Relaxed structures: In4Ga2As3Sb3

In In4Ga2As3Sb3, one Ga atom in 6 (next to 1 As and 3 Sb) was replaced by Zn or Cd. All runs used one cell of 36 atoms, in which the atoms and the lattice relaxed.

In4Ga2As3Sb3 (P1), relaxed in HSE06:
36
Lattice="1.9956 -4.3833 -8.5148 9.4869 -6.5748 0.0017 -9.4872 -6.5751 -0.0018" pbc="T T T"
Sb -2.838 -13.15 -7.584
Sb 6.649 -10.958 -7.583
Sb -2.838 -8.767 -7.584
Ga -1.356 -10.958 -7.246
Ga 8.131 -8.767 -7.245
Ga -1.356 -6.575 -7.246
Sb 3.018 -13.15 -6.032
Sb 3.018 -8.766 -6.032
Sb 3.018 -4.383 -6.032
In 4.637 -10.958 -5.605
In -4.85 -8.767 -5.606
In 4.637 -6.575 -5.605
Sb -0.644 -10.958 -4.659
Sb 8.843 -8.766 -4.657
Sb -0.644 -6.574 -4.659
In 0.988 -13.149 -4.129
In 0.988 -8.766 -4.129
In 0.988 -4.383 -4.129
As 5.327 -10.958 -3.054
As -4.16 -8.767 -3.055
As 5.327 -6.575 -3.054
In -2.703 -10.958 -2.724
In 6.784 -8.767 -2.723
In -2.703 -6.575 -2.724
As 2.109 -8.767 -1.731
As -7.378 -6.575 -1.732
As 2.109 -4.384 -1.731
Ga 3.432 -10.959 -1.458
Ga -6.055 -8.767 -1.46
Ga 3.432 -6.575 -1.458
As -1.492 -10.959 -0.371
As -1.492 -6.575 -0.371
As -1.492 -2.192 -0.371
In -0.001 -13.15 -0.11
In 0 -8.767 -0.11
In 0 -4.384 -0.11

Zn substituting for Ga (next to 1 As and 3 Sb) in In4Ga2As3Sb3 (P1), 1 in 6, relaxed in r2SCAN:
36
Lattice="2.0027 -4.3413 -8.5221 9.5527 -6.5113 0.0092 -9.5515 -6.5095 -0.0105" pbc="T T T"
Sb -2.843 -12.991 -7.598
Sb 6.686 -10.852 -7.59
Sb -2.843 -8.714 -7.598
Zn -1.329 -10.852 -7.272
Ga -1.376 -6.528 -7.279
Ga 8.172 -8.665 -7.248
Sb 2.995 -13.024 -6.036
Sb 2.997 -8.683 -6.044
Sb 3.038 -4.339 -6.039
In 4.677 -10.854 -5.6
In -4.842 -8.659 -5.624
In 4.706 -6.531 -5.619
Sb -0.698 -10.852 -4.695
Sb 8.885 -8.676 -4.659
Sb -0.673 -6.516 -4.694
In 0.999 -12.987 -4.092
In 0.993 -8.709 -4.109
In 1.017 -4.347 -4.132
As -4.206 -8.678 -3.054
As 5.342 -10.859 -3.042
As 5.348 -6.504 -3.049
In -2.705 -10.843 -2.72
In 6.818 -8.684 -2.717
In -2.709 -6.514 -2.718
As 2.132 -8.679 -1.725
As -7.417 -6.512 -1.717
As 2.129 -4.339 -1.734
Ga 3.449 -6.51 -1.463
Ga 3.455 -10.84 -1.428
Ga -6.091 -8.692 -1.443
As -1.514 -10.845 -0.353
As -1.51 -6.511 -0.376
As -1.508 -2.175 -0.376
In -0.002 -13.018 -0.118
In -0.004 -8.657 -0.137
In -0.004 -4.366 -0.144

Zn substituting for Ga (next to 1 As and 3 Sb) in In4Ga2As3Sb3 (P1), 1 in 6, relaxed in PBEsol:
36
Lattice="1.9944 -4.3219 -8.4928 9.5289 -6.4818 0.0127 -9.5274 -6.4797 -0.0144" pbc="T T T"
Sb -2.835 -12.924 -7.576
Sb 6.667 -10.803 -7.565
Sb -2.833 -8.682 -7.576
Ga -1.372 -6.499 -7.254
Zn -1.325 -10.804 -7.248
Ga 8.151 -8.626 -7.219
Sb 2.982 -12.966 -6.019
Sb 2.986 -8.643 -6.027
Sb 3.028 -4.319 -6.022
In 4.668 -10.806 -5.579
In -4.824 -8.619 -5.605
In 4.698 -6.502 -5.595
Sb -0.705 -10.803 -4.693
Sb -0.672 -6.487 -4.679
Sb 8.859 -8.636 -4.642
In 0.998 -12.926 -4.074
In 0.993 -8.672 -4.091
In 1.019 -4.326 -4.114
As 5.326 -10.811 -3.029
As -4.196 -8.638 -3.045
As 5.335 -6.474 -3.035
In -2.698 -10.793 -2.712
In 6.798 -8.646 -2.705
In -2.703 -6.483 -2.711
As 2.124 -8.64 -1.716
As -7.4 -6.482 -1.712
As 2.122 -4.319 -1.724
Ga 3.43 -6.479 -1.455
Ga 3.436 -10.793 -1.421
Ga -6.086 -8.651 -1.439
As -1.507 -10.795 -0.357
As -1.511 -6.482 -0.374
As -1.501 -2.165 -0.379
In -0.002 -12.959 -0.12
In -0.006 -8.618 -0.139
In -0.006 -4.346 -0.145

Zn substituting for Ga (next to 1 As and 3 Sb) in In4Ga2As3Sb3 (P1), 1 in 6, relaxed in HSE06:
36
Lattice="2.0074 -4.3245 -8.5492 9.5697 -6.4933 0.0116 -9.5695 -6.4929 -0.005" pbc="T T T"
Sb -2.869 -12.957 -7.611
Sb 6.689 -10.817 -7.607
Sb -2.868 -8.679 -7.615
Zn -1.324 -10.817 -7.284
Ga 8.19 -8.634 -7.259
Ga -1.376 -6.505 -7.295
Sb 2.993 -12.983 -6.055
Sb 2.996 -8.66 -6.066
Sb 3.033 -4.324 -6.062
In 4.692 -10.821 -5.61
In -4.852 -8.633 -5.632
In 4.712 -6.51 -5.63
Sb -0.7 -10.822 -4.695
Sb 8.903 -8.648 -4.671
Sb -0.672 -6.499 -4.709
In 1.016 -12.949 -4.097
In 1.01 -8.683 -4.118
In 1.03 -4.333 -4.142
As 5.357 -10.83 -3.054
As -4.21 -8.655 -3.066
As 5.361 -6.487 -3.063
In -2.702 -10.815 -2.72
In 6.841 -8.66 -2.724
In -2.703 -6.497 -2.73
As 2.127 -8.655 -1.727
As -7.439 -6.495 -1.717
As 2.125 -4.327 -1.738
Ga 3.459 -6.491 -1.465
Ga 3.464 -10.809 -1.43
Ga -6.099 -8.668 -1.444
As -1.512 -6.494 -0.386
As -1.515 -2.169 -0.379
As -1.523 -10.815 -0.348
In -0.003 -12.983 -0.108
In -0.004 -8.634 -0.131
In -0.003 -4.353 -0.142

Cd substituting for Ga (next to 1 As and 3 Sb) in In4Ga2As3Sb3 (P1), 1 in 6, relaxed in r2SCAN:
36
Lattice="2.0071 -4.3695 -8.5617 9.5564 -6.555 0.0057 -9.5552 -6.5533 -0.0056" pbc="T T T"
Sb -2.911 -13.176 -7.632
Sb 6.688 -10.92 -7.623
Sb -2.912 -8.677 -7.644
Cd -1.304 -10.925 -7.281
Ga 8.173 -8.744 -7.252
Ga -1.377 -6.549 -7.333
Sb 2.977 -13.093 -6.056
Sb 2.981 -8.757 -6.075
Sb 3.045 -4.367 -6.07
In 4.672 -10.926 -5.629
In -4.878 -8.699 -5.636
In 4.67 -6.59 -5.631
Sb -0.664 -6.559 -4.755
Sb 8.898 -8.734 -4.668
Sb -0.661 -10.926 -4.564
In 1.004 -4.383 -4.17
In 1.004 -13.095 -4.078
In 0.989 -8.739 -4.116
As 5.355 -10.933 -3.067
As -4.2 -8.731 -3.068
As 5.355 -6.551 -3.064
In -2.696 -6.555 -2.779
In -2.729 -10.916 -2.677
In 6.824 -8.743 -2.735
As 2.141 -4.369 -1.777
As 2.153 -8.729 -1.746
As -7.406 -6.565 -1.705
Ga 3.455 -10.905 -1.462
Ga -6.096 -8.764 -1.461
Ga 3.458 -6.548 -1.468
As -1.398 -6.555 -0.498
As -1.505 -2.188 -0.386
As -1.521 -10.918 -0.318
In 0.027 -4.374 -0.163
In -0.003 -13.105 -0.114
In 0.024 -8.737 -0.146

Cd substituting for Ga (next to 1 As and 3 Sb) in In4Ga2As3Sb3 (P1), 1 in 6, relaxed in PBEsol:
36
Lattice="2.0054 -4.3381 -8.5279 9.5588 -6.5065 0.0076 -9.5573 -6.5044 -0.0089" pbc="T T T"
Sb -2.914 -13.071 -7.605
Sb 6.69 -10.839 -7.594
Sb -2.913 -8.622 -7.616
Cd -1.299 -10.846 -7.26
Ga -1.363 -6.505 -7.305
Ga 8.188 -8.676 -7.222
Sb 2.978 -8.695 -6.053
Sb 3.044 -4.335 -6.051
Sb 2.973 -12.996 -6.036
In 4.681 -10.847 -5.605
In -4.877 -8.632 -5.613
In 4.673 -6.545 -5.604
Sb -0.673 -6.511 -4.735
Sb -0.679 -10.844 -4.565
Sb 8.892 -8.669 -4.648
In 1.012 -12.993 -4.059
In 0.998 -8.678 -4.096
In 1.018 -4.351 -4.15
As 5.352 -10.853 -3.051
As -4.206 -8.666 -3.055
As 5.352 -6.502 -3.048
In -2.702 -6.506 -2.767
In -2.734 -10.834 -2.67
In 6.82 -8.679 -2.722
As 2.14 -4.336 -1.764
As 2.151 -8.665 -1.734
As -7.411 -6.514 -1.696
Ga 3.446 -10.826 -1.456
Ga -6.106 -8.696 -1.459
Ga 3.452 -6.499 -1.46
As -1.405 -6.507 -0.492
As -1.5 -2.174 -0.391
As -1.517 -10.836 -0.326
In 0.028 -4.342 -0.165
In -0.003 -13.008 -0.119
In 0.025 -8.673 -0.15

Cd substituting for Ga (next to 1 As and 3 Sb) in In4Ga2As3Sb3 (P1), 1 in 6, relaxed in HSE06:
36
Lattice="2.017 -4.3412 -8.5833 9.5957 -6.5195 0.0076 -9.5945 -6.5177 -0.0003" pbc="T T T"
Sb -2.945 -8.623 -7.655
Sb -2.945 -13.103 -7.64
Sb 6.709 -10.856 -7.635
Cd -1.305 -10.86 -7.29
Ga 8.224 -8.685 -7.262
Ga -1.366 -6.514 -7.34
Sb 2.984 -13.015 -6.074
Sb 2.989 -8.713 -6.094
Sb 3.046 -4.341 -6.088
In 4.702 -10.864 -5.634
In -4.899 -8.648 -5.639
In 4.688 -6.552 -5.637
Sb -0.668 -6.524 -4.761
Sb 8.933 -8.682 -4.677
Sb -0.672 -10.866 -4.574
In 1.026 -4.357 -4.175
In 1.029 -13.016 -4.084
In 1.014 -8.693 -4.126
As 5.38 -10.874 -3.075
As -4.217 -8.683 -3.076
As 5.378 -6.516 -3.074
In -2.699 -6.52 -2.783
In -2.732 -10.856 -2.68
In 6.86 -8.695 -2.74
As 2.143 -4.345 -1.776
As 2.152 -8.681 -1.746
As -7.447 -6.526 -1.705
Ga 3.472 -10.843 -1.463
Ga -6.117 -8.713 -1.463
Ga 3.479 -6.512 -1.47
As -1.417 -6.519 -0.493
As -1.513 -2.178 -0.391
As -1.529 -10.857 -0.318
In 0.03 -4.354 -0.163
In -0.001 -13.034 -0.106
In 0.026 -8.685 -0.145
